Relaxed structures: NbPd

Films of NbPd with (101) faces were cut to different thicknesses. Each has the bulk's composition, and bare surfaces. Indices refer to the conventional cell of the ordered crystal (P4/mmm). On the cubic axes of the simpler crystal in which Nb and Pd aren't told apart, (101) is of the type {111}. The in-plane lattice was held at the bulk's, and all atoms relaxed.

NbPd (P4/mmm), relaxed in SCAN+rVV10 (VASP):
{"group": "P4/mmm", "cell": {"a": 2.785, "c": 4.079}, "sites": [["Nb", "1a", 0, 0, 0], ["Pd", "1d", 0.5, 0.5, 0.5]]}

The (101) surface of NbPd (P4/mmm), 6.9 Å film, relaxed in r2SCAN (VASP):
6
Lattice="4.9728 0 0 0 2.799 0 0 0 17.5897" pbc="T T F"
Pd 0.998 1.399 6.501
Nb 3.43 0 6.595
Nb 1.807 0 8.795
Pd 4.294 1.399 8.795
Nb 0.185 0 10.995
Pd 2.617 1.399 11.089

The (101) surface of NbPd (P4/mmm), 6.9 Å film, relaxed in PBEsol (VASP):
6
Lattice="4.9268 0 0 0 2.7791 0 0 0 17.5897" pbc="T T F"
Pd 0.994 1.39 6.522
Nb 3.408 0 6.604
Nb 1.791 0 8.795
Pd 4.254 1.39 8.795
Nb 0.173 0 10.986
Pd 2.587 1.39 11.068

The (101) surface of NbPd (P4/mmm), 6.9 Å film, relaxed in SCAN+rVV10 (VASP):
6
Lattice="4.9392 0 0 0 2.7847 0 0 0 17.5897" pbc="T T F"
Pd 1.008 1.392 6.51
Nb 3.424 0 6.597
Nb 1.795 0 8.795
Pd 4.265 1.392 8.795
Nb 0.166 0 10.993
Pd 2.583 1.392 11.08

The (101) surface of NbPd (P4/mmm), 9.2 Å film, relaxed in r2SCAN (VASP):
8
Lattice="4.9728 0 0 0 2.799 0 0 0 19.8846" pbc="T T F"
Pd 1.027 1.399 6.489
Nb 3.48 0 6.564
Nb 1.773 0 8.769
Pd 4.27 1.399 8.798
Nb 0.259 0 11.115
Pd 2.735 1.399 11.087
Nb 3.525 0 13.321
Pd 1.005 1.399 13.396

The (101) surface of NbPd (P4/mmm), 9.2 Å film, relaxed in PBEsol (VASP):
8
Lattice="4.9268 0 0 0 2.7791 0 0 0 19.8846" pbc="T T F"
Pd 1.023 1.39 6.521
Nb 3.454 0 6.583
Nb 1.761 0 8.781
Pd 4.233 1.39 8.806
Nb 0.252 0 11.104
Pd 2.707 1.39 11.079
Nb 3.486 0 13.302
Pd 0.99 1.39 13.364

The (101) surface of NbPd (P4/mmm), 9.2 Å film, relaxed in SCAN+rVV10 (VASP):
8
Lattice="4.9392 0 0 0 2.7847 0 0 0 19.8846" pbc="T T F"
Pd 1.04 1.392 6.513
Nb 3.474 0 6.569
Nb 1.77 0 8.778
Pd 4.246 1.392 8.8
Nb 0.248 0 11.106
Pd 2.712 1.392 11.084
Nb 3.483 0 13.316
Pd 0.978 1.392 13.372

The (101) surface of NbPd (P4/mmm), 11.5 Å film, relaxed in r2SCAN (VASP):
10
Lattice="4.9728 0 0 0 2.799 0 0 0 22.1794" pbc="T T F"
Pd 1.003 1.399 6.484
Nb 3.455 0 6.568
Nb 1.812 0 8.736
Pd 4.275 1.399 8.799
Nb 0.225 0 11.09
Pd 2.711 1.399 11.09
Nb 3.611 0 13.444
Pd 1.147 1.399 13.38
Nb 1.967 0 15.612
Pd 4.419 1.399 15.696

The (101) surface of NbPd (P4/mmm), 11.5 Å film, relaxed in PBEsol (VASP):
10
Lattice="4.9268 0 0 0 2.7791 0 0 0 22.1794" pbc="T T F"
Pd 1.011 1.39 6.525
Nb 3.442 0 6.59
Nb 1.797 0 8.761
Pd 4.24 1.39 8.815
Nb 0.223 0 11.09
Pd 2.686 1.39 11.09
Nb 3.576 0 13.419
Pd 1.132 1.39 13.364
Nb 1.93 0 15.589
Pd 4.361 1.39 15.655

The (101) surface of NbPd (P4/mmm), 11.5 Å film, relaxed in SCAN+rVV10 (VASP):
10
Lattice="4.9392 0 0 0 2.7847 0 0 0 22.1794" pbc="T T F"
Pd 1.028 1.392 6.524
Nb 3.462 0 6.584
Nb 1.812 0 8.756
Pd 4.254 1.392 8.814
Nb 0.223 0 11.09
Pd 2.693 1.392 11.09
Nb 3.574 0 13.423
Pd 1.131 1.392 13.366
Nb 1.924 0 15.595
Pd 4.358 1.392 15.655

The (101) surface of NbPd (P4/mmm), 13.8 Å film, relaxed in r2SCAN (VASP):
12
Lattice="4.9728 0 0 0 2.799 0 0 0 24.4743" pbc="T T F"
Nb 3.458 0 6.548
Pd 1.01 1.399 6.465
Nb 1.81 0 8.733
Pd 4.267 1.399 8.783
Nb 0.255 0 11.05
Pd 2.721 1.399 11.089
Nb 3.584 0 13.424
Pd 1.119 1.399 13.385
Nb 2.029 0 15.742
Pd 4.546 1.399 15.691
Nb 0.381 0 17.926
Pd 2.83 1.399 18.009

The (101) surface of NbPd (P4/mmm), 13.8 Å film, relaxed in PBEsol (VASP):
12
Lattice="4.9268 0 0 0 2.7791 0 0 0 24.4743" pbc="T T F"
Pd 1.012 1.39 6.519
Nb 3.441 0 6.588
Nb 1.796 0 8.765
Pd 4.232 1.39 8.813
Nb 0.251 0 11.066
Pd 2.695 1.39 11.097
Nb 3.553 0 13.409
Pd 1.109 1.39 13.377
Nb 2.008 0 15.709
Pd 4.499 1.39 15.661
Nb 0.363 0 17.886
Pd 2.792 1.39 17.955

The (101) surface of NbPd (P4/mmm), 13.8 Å film, relaxed in SCAN+rVV10 (VASP):
12
Lattice="4.9392 0 0 0 2.7847 0 0 0 24.4743" pbc="T T F"
Pd 1.034 1.392 6.507
Nb 3.465 0 6.57
Nb 1.815 0 8.756
Pd 4.25 1.392 8.803
Nb 0.255 0 11.059
Pd 2.704 1.392 11.096
Nb 3.559 0 13.415
Pd 1.109 1.392 13.379
Nb 1.998 0 15.719
Pd 4.503 1.392 15.671
Nb 0.349 0 17.905
Pd 2.779 1.392 17.967
